Relaxed structures: CsRbPdH2

In CsRbPdH2, every Rb atom was replaced by Na or K. Each began in the structure of CsRbPdH2, and the atoms and the lattice relaxed within its symmetry.

CsRbPdH2 (R3m), relaxed in PBEsol (Quantum ESPRESSO):
{"group": "R3m", "cell": {"a": 5.288, "c": 18.139}, "sites": [["Cs", "3a", 0, 0, 0.0032], ["H", "3a", 0, 0, 0.6521], ["H", "3a", 0, 0, 0.8369], ["Pd", "3a", 0, 0, 0.7452], ["Rb", "3a", 0, 0, 0.4975]]}

CsRbPdH2 (R3m), relaxed in r2SCAN (VASP):
{"group": "R3m", "cell": {"a": 5.388, "c": 18.459}, "sites": [["Cs", "3a", 0, 0, 0.0011], ["H", "3a", 0, 0, 0.6542], ["H", "3a", 0, 0, 0.8362], ["Pd", "3a", 0, 0, 0.746], ["Rb", "3a", 0, 0, 0.4974]]}

CsRbPdH2 (R3m), relaxed in N12 (VASP):
{"group": "R3m", "cell": {"a": 5.38, "c": 18.609}, "sites": [["Cs", "3a", 0, 0, 0.0002], ["H", "3a", 0, 0, 0.6553], ["H", "3a", 0, 0, 0.8352], ["Pd", "3a", 0, 0, 0.7461], ["Rb", "3a", 0, 0, 0.4982]]}

CsRbPdH2 (R3m), relaxed in AM05 (SIESTA):
{"group": "R3m", "cell": {"a": 5.353, "c": 18.536}, "sites": [["Cs", "3a", 0, 0, 0.9981], ["H", "3a", 0, 0, 0.1642], ["H", "3a", 0, 0, 0.3458], ["Pd", "3a", 0, 0, 0.2543], ["Rb", "3a", 0, 0, 0.5028]]}

CsNaPdH2 (R3m), unstable to distortion according to a learned potential, relaxed in PBEsol (Quantum ESPRESSO):
{"group": "R3m", "cell": {"a": 5.084, "c": 16.642}, "sites": [["Cs", "3a", 0, 0, 0.0097], ["H", "3a", 0, 0, 0.639], ["H", "3a", 0, 0, 0.8407], ["Na", "3a", 0, 0, 0.5025], ["Pd", "3a", 0, 0, 0.7431]]}

CsNaPdH2 (R3m), unstable to distortion according to a learned potential, relaxed in r2SCAN (VASP):
{"group": "R3m", "cell": {"a": 5.183, "c": 16.874}, "sites": [["Cs", "3a", 0, 0, 0.9924], ["H", "3a", 0, 0, 0.1602], ["H", "3a", 0, 0, 0.3596], ["Na", "3a", 0, 0, 0.4967], ["Pd", "3a", 0, 0, 0.2561]]}

CsNaPdH2 (R3m), unstable to distortion according to a learned potential, relaxed in N12 (VASP):
{"group": "R3m", "cell": {"a": 5.177, "c": 16.855}, "sites": [["Cs", "3a", 0, 0, 0.006], ["H", "3a", 0, 0, 0.6408], ["H", "3a", 0, 0, 0.8396], ["Na", "3a", 0, 0, 0.5045], ["Pd", "3a", 0, 0, 0.744]]}

CsNaPdH2 (R3m), unstable to distortion according to a learned potential, relaxed in AM05 (SIESTA):
{"group": "R3m", "cell": {"a": 5.146, "c": 16.948}, "sites": [["Cs", "3a", 0, 0, 0.0072], ["H", "3a", 0, 0, 0.6413], ["H", "3a", 0, 0, 0.8399], ["Na", "3a", 0, 0, 0.5028], ["Pd", "3a", 0, 0, 0.7437]]}

CsKPdH2 (R3m), relaxed in PBEsol (Quantum ESPRESSO):
{"group": "R3m", "cell": {"a": 5.201, "c": 17.747}, "sites": [["Cs", "3a", 0, 0, 0.9955], ["H", "3a", 0, 0, 0.1622], ["H", "3a", 0, 0, 0.3511], ["K", "3a", 0, 0, 0.5011], ["Pd", "3a", 0, 0, 0.2553]]}

CsKPdH2 (R3m), relaxed in r2SCAN (VASP):
{"group": "R3m", "cell": {"a": 5.3, "c": 18.092}, "sites": [["Cs", "3a", 0, 0, 0.0021], ["H", "3a", 0, 0, 0.6514], ["H", "3a", 0, 0, 0.8371], ["K", "3a", 0, 0, 0.4986], ["Pd", "3a", 0, 0, 0.7458]]}

CsKPdH2 (R3m), relaxed in N12 (VASP):
{"group": "R3m", "cell": {"a": 5.3, "c": 18.105}, "sites": [["Cs", "3a", 0, 0, 0.0011], ["H", "3a", 0, 0, 0.6518], ["H", "3a", 0, 0, 0.8368], ["K", "3a", 0, 0, 0.4994], ["Pd", "3a", 0, 0, 0.7458]]}

CsKPdH2 (R3m), relaxed in AM05 (SIESTA):
{"group": "R3m", "cell": {"a": 5.27, "c": 18.167}, "sites": [["Cs", "3a", 0, 0, 0.9975], ["H", "3a", 0, 0, 0.1631], ["H", "3a", 0, 0, 0.3483], ["K", "3a", 0, 0, 0.5018], ["Pd", "3a", 0, 0, 0.2544]]}

CsKPdH2 (R3m), held on the lattice of CsRbPdH2, relaxed in HSE06 (VASP):
{"group": "R3m", "cell": {"a": 5.409, "c": 18.651}, "sites": [["Cs", "3a", 0, 0, 0.9998], ["H", "3a", 0, 0, 0.1646], ["H", "3a", 0, 0, 0.3458], ["K", "3a", 0, 0, 0.5011], ["Pd", "3a", 0, 0, 0.2538]]}

CsKPdH2 (R3m), held on the lattice of CsRbPdH2, relaxed in PBEsol (Quantum ESPRESSO):
{"group": "R3m", "cell": {"a": 5.288, "c": 18.138}, "sites": [["Cs", "3a", 0, 0, 0.9953], ["H", "3a", 0, 0, 0.1639], ["H", "3a", 0, 0, 0.3492], ["K", "3a", 0, 0, 0.5014], ["Pd", "3a", 0, 0, 0.2553]]}

CsKPdH2 (R3m), held on the lattice of CsRbPdH2, relaxed in r2SCAN (VASP):
{"group": "R3m", "cell": {"a": 5.387, "c": 18.46}, "sites": [["Cs", "3a", 0, 0, 0.0022], ["H", "3a", 0, 0, 0.6533], ["H", "3a", 0, 0, 0.8356], ["K", "3a", 0, 0, 0.4979], ["Pd", "3a", 0, 0, 0.7459]]}

CsKPdH2 (R3m), held on the lattice of CsRbPdH2, relaxed in N12 (VASP):
{"group": "R3m", "cell": {"a": 5.38, "c": 18.608}, "sites": [["Cs", "3a", 0, 0, 0.9991], ["H", "3a", 0, 0, 0.1651], ["H", "3a", 0, 0, 0.3454], ["K", "3a", 0, 0, 0.5018], ["Pd", "3a", 0, 0, 0.2538]]}

CsKPdH2 (R3m), held on the lattice of CsRbPdH2, relaxed in AM05 (SIESTA):
{"group": "R3m", "cell": {"a": 5.353, "c": 18.543}, "sites": [["Cs", "3a", 0, 0, 0.9972], ["H", "3a", 0, 0, 0.1645], ["H", "3a", 0, 0, 0.3463], ["K", "3a", 0, 0, 0.5027], ["Pd", "3a", 0, 0, 0.2543]]}
